Fe4Se3Te (Pmm2)

The starting structure is that of FeSe (P6_3/mmc), with 1/4 of the Se replaced by Te in one ordered arrangement.

Method
We optimised the atoms and lattice with plane-wave PBEsol in VASP, keeping the symmetry. We then ran SCAN (VASP) and AM05 (Quantum ESPRESSO) on the result. For comparison we relaxed it with the machine-learned potential SevenNet-l3i5.

Computing times, on virtual CPUs of a shared server
Method | k-points | One run
PBEsol (VASP) | 9×7×5 | not given
AM05 (Quantum ESPRESSO) | 9×7×5 | 8.1 min on 2 CPUs
SCAN (VASP) | 9×7×5 | not given
SevenNet-l3i5 | n/a | under 1 s on 1 CPU
One run is the wall time to compute the 8-atom cell from scratch, at fixed geometry with those k-points, plus any analysis of its bands, orbitals and charges, which differs between methods.

The density of states is a broadened average over interpolated bands, and can be 20% or more from the value at the Fermi level itself. The spins were started parallel, and another order may lie lower.

Structure
The crystal is orthorhombic (Pmm2). Its primitive cell in extended XYZ format, in Å:
8
Lattice="-3.8004 0 0 0 -4.9067 0 0 0 6.5897" pbc="T T T"
Fe 0 -3.707 0.063
Fe 0 -1.2 0.063
Fe -1.9 -3.715 3.222
Fe -1.9 -1.191 3.222
Se -1.9 0 5.501
Se 0 0 2.193
Se -1.9 -2.453 1.116
Te 0 -2.453 4.389

Properties
Property | PBEsol | SevenNet-l3i5 | SCAN | AM05
Formation energy (eV/atom) | −0.083 | −0.057 | n/a | n/a
Spin moment per atom (μB) | 0.85 | n/a | 1.16 | 0.93
Volume per atom (Å³) | 15.36 | 16.27 | n/a | n/a
Density of states at E_F (states/eV per atom) | 1.00 | n/a | 0.62 | 1.03

It has no band gap in PBEsol, and the states at the Fermi level are mainly Fe d. In Quantum ESPRESSO, PBEsol gives a spin moment per atom of 0.93 μB.

Stability
At 0 K, SevenNet-l3i5 finds it unstable, with imaginary vibration at the zone centre (down to 57i cm⁻¹).